Relaxed structures: GaAlP2

In GaAlP2, every P atom was replaced by N, As or Sb. Each began in the structure of GaAlP2, and the atoms and the lattice relaxed within its symmetry.

GaAlP2 (P2/m), relaxed in PBEsol (VASP):
{"group": "P2/m", "cell": {"a": 6.653, "b": 3.843, "c": 6.823, "beta": 108.96}, "sites": [["Al", "2m", 0.434, 0, 0.3012], ["Ga", "2n", 0.0639, 0.5, 0.6921], ["P", "2m", 0.0565, 0, 0.1717], ["P", "2n", 0.4421, 0.5, 0.8287]]}

GaAlP2 (P2/m), relaxed in SCAN (GPAW):
{"group": "P2/m", "cell": {"a": 6.678, "b": 3.856, "c": 6.833, "beta": 109.07}, "sites": [["Al", "2m", 0.436, 0, 0.3013], ["Ga", "2n", 0.0623, 0.5, 0.6914], ["P", "2m", 0.0593, 0, 0.1715], ["P", "2n", 0.442, 0.5, 0.8287]]}

GaAlN2 (P2/m), relaxed in PBEsol (VASP):
{"group": "P2/m", "cell": {"a": 5.38, "b": 3.108, "c": 5.878, "beta": 107.77}, "sites": [["Al", "2m", 0.4236, 0, 0.2671], ["Ga", "2n", 0.0714, 0.5, 0.718], ["N", "2m", 0.0507, 0, 0.1352], ["N", "2n", 0.4582, 0.5, 0.8633]]}

GaAlAs2 (P2/m), relaxed in PBEsol (VASP):
{"group": "P2/m", "cell": {"a": 6.953, "b": 4.018, "c": 7.094, "beta": 109.06}, "sites": [["Al", "2m", 0.4364, 0, 0.308], ["As", "2m", 0.0606, 0, 0.1838], ["As", "2n", 0.4381, 0.5, 0.8166], ["Ga", "2n", 0.0614, 0.5, 0.6849]]}

GaAlAs2 (P2/m), relaxed in SCAN (GPAW):
{"group": "P2/m", "cell": {"a": 6.951, "b": 4.021, "c": 7.083, "beta": 109.04}, "sites": [["Al", "2m", 0.4347, 0, 0.308], ["As", "2m", 0.0594, 0, 0.183], ["As", "2n", 0.4406, 0.5, 0.8172], ["Ga", "2n", 0.0632, 0.5, 0.685]]}

GaAlAs2 (P2/m), held on the lattice of GaAlP2, relaxed in PBEsol (VASP):
{"group": "P2/m", "cell": {"a": 6.653, "b": 3.843, "c": 6.823, "beta": 108.96}, "sites": [["Al", "2m", 0.4415, 0, 0.3097], ["As", "2m", 0.065, 0, 0.1845], ["As", "2n", 0.4325, 0.5, 0.8159], ["Ga", "2n", 0.0559, 0.5, 0.683]]}
